Mg2HgO3 (R-3m)

This crystal was derived from Cd2HgO3 (R-3m) by replacing Cd by Mg.

Method
The geometry is from r2SCAN (our DFT code, 500 eV cutoff) under symmetry constraints. Values from the hybrid HSE06 (our DFT code) and PBEsol (our DFT code) follow a separate relaxation.

Computing times, on virtual CPUs of a shared AMD EPYC server
Method | k-points | One run
r2SCAN (our DFT code) | 14×14×14 | 86 s on 1 CPU
PBEsol (our DFT code) | 14×14×14 | 76 s on 1 CPU
mBEEF (VASP) | 14×14×14 | not given
r2SCAN+D3(BJ)-ATM (our DFT code) | 14×14×14 | 50 s on 1 CPU
HSE06 (our DFT code) | 13×13×13 | 33 s on 16 CPUs
One run is the wall time to compute the 6-atom cell from scratch, at fixed geometry with those k-points, plus any analysis of its bands, orbitals and charges, which differs between methods.

Spin-orbit coupling is left out of the properties listed below, though the crystal holds Hg.

Properties
Property | Method and value
Band gap (eV) | r2SCAN gives 2.13, HSE06 gives 2.91, PBEsol gives 1.69
Formation energy (eV/atom) | r2SCAN gives −2.094, HSE06 gives −1.921, PBEsol gives −1.958
Volume per atom (Å³) | r2SCAN gives 11.78, HSE06 gives 11.81, PBEsol gives 11.78
Bulk modulus (GPa) | PBEsol gives 122
Harmonic-mean electron mass (m_e) | r2SCAN gives 0.419, HSE06 gives 0.383, PBEsol gives 0.382
Harmonic-mean hole mass (m_e) | r2SCAN gives 1.15, HSE06 gives 1.12, PBEsol gives 1.09

In r2SCAN the gap is indirect; the valence edge is mainly O p; the conduction edge is mainly Hg p.

Stability
At 0 K, r2SCAN finds no imaginary vibration at the zone centre, though the machine-learned potential SevenNet-0 finds almost no stiffness against one strain.

Structure
data_Mg2HgO3
_symmetry_space_group_name_H-M 'R-3m'
_symmetry_Int_Tables_number 166
_cell_length_a 3.108
_cell_length_b 3.108
_cell_length_c 25.351
_cell_angle_alpha 90
_cell_angle_beta 90
_cell_angle_gamma 120
loop_
_atom_site_label
_atom_site_fract_x
_atom_site_fract_y
_atom_site_fract_z
O1 0 0 0.5
O2 0 0 0.078
Mg1 0 0 0.2144
Hg1 0 0 0

Mg has 6 O at 2.07 to 2.16 Å.